Relaxed structures: BaMgC2O6

Hydrostatic pressure was applied to BaMgC2O6. The atoms and the lattice relaxed at each pressure.

BaMgC2O6 (R-3c), at 4 GPa, relaxed in PBE (VASP):
{"group": "R-3c", "cell": {"a": 5.02, "c": 32.951}, "sites": [["Ba", "6a", 0, 0, 0.25], ["C", "12c", 0, 0, 0.1304], ["Mg", "6b", 0, 0, 0], ["O", "36f", 0.0405, 0.4755, 0.296]]}

BaMgC2O6 (R-3c), at 8 GPa, relaxed in PBE (VASP):
{"group": "R-3c", "cell": {"a": 4.992, "c": 31.802}, "sites": [["Ba", "6a", 0, 0, 0.25], ["C", "12c", 0, 0, 0.1297], ["Mg", "6b", 0, 0, 0], ["O", "36f", 0.038, 0.4843, 0.2952]]}

BaMgC2O6 (R-3c), at 12 GPa, relaxed in PBE (VASP):
{"group": "R-3c", "cell": {"a": 4.967, "c": 30.91}, "sites": [["Ba", "6a", 0, 0, 0.25], ["C", "12c", 0, 0, 0.1292], ["Mg", "6b", 0, 0, 0], ["O", "36f", 0.0362, 0.4923, 0.2947]]}

BaMgC2O6 (R-3c), at 16 GPa, relaxed in PBE (VASP):
{"group": "R-3c", "cell": {"a": 4.943, "c": 30.195}, "sites": [["Ba", "6a", 0, 0, 0.25], ["C", "12c", 0, 0, 0.1289], ["Mg", "6b", 0, 0, 0], ["O", "36f", 0.0348, 0.5001, 0.2943]]}
